Crystal record: HgZn4Se3STe (Pm)

This crystal was derived from CdZn4Se4Te (R3m; itself made from CdZn4Se5 by substitution) by replacing Cd by Hg, then replacing 25% of the Se by S in an ordered pattern.

VASP relaxed the cell in PBEsol, with PBE PAW potentials (S, Zn, Se, Te, Hg), a 450 eV cutoff, Gaussian smearing of 0.02 eV. That geometry also served for the hybrid HSE06 (VASP).

Computing times, on virtual CPUs of a shared Intel Xeon server
Method | k-points | One run
PBEsol (VASP) | 6×3×2 | 4.4 min on 4 CPUs
PBE0 (VASP) | 3×2×1 | 7.1 min on 16 CPUs
HSE06 (VASP) | 3×2×1 | 5.5 min on 16 CPUs
One run is the wall time to compute the 20-atom cell from scratch, at fixed geometry with those k-points, plus any analysis of its bands, orbitals and charges, which differs between methods.

Spin-orbit coupling is left out of the properties listed below, though the crystal holds Hg and Te. The formation energy's elemental references include the S8 molecule.

The crystal is monoclinic (Pm). Its primitive cell in POSCAR format:
HgZn4Se3STe
1.0
2.0232 3.5044 0
6.079 -3.5097 -0.0014
-2.0234 1.1682 -16.8469
Zn S Se Hg Te
8 2 6 2 2
Direct
0.5 0.0885 0.7883
0 0.6036 0.7891
0 0.2005 0.5974
0.5 0.6983 0.5963
0 0.8025 0.4067
0.5 0.2998 0.404
0.5 0.9197 0.2211
0 0.3955 0.2232
0 0.9427 0.8274
0.5 0.2552 0.2654
0.5 0.4429 0.8332
0.5 0.0469 0.6431
0 0.5489 0.6437
0 0.1512 0.4522
0.5 0.6485 0.4518
0 0.7537 0.2621
0 0.9915 0.9746
0.5 0.4987 0.9879
0.5 0.8648 0.0644
0 0.3465 0.0681

At 0 K, the machine-learned potential PET-OMat-S+D3(BJ) finds a vibration that is very soft or unstable. Its PBEsol energy of mixing from HgZn4Se4Te and HgZn4S4Te in the R3m structure is +6 meV/atom.

Property | Method and value
Band gap (eV) | PBEsol gives 0.00, HSE06 gives 0.19
Formation energy (eV/atom) | PBEsol gives −0.504
Volume per atom (Å³) | PBEsol gives 23.93

It has no band gap in PBEsol. PBE0 typically makes a semiconductor's gap 0.5 eV too wide. The hybrid PBE0 in the program VASP disagrees on the band gap, giving 0.78 eV.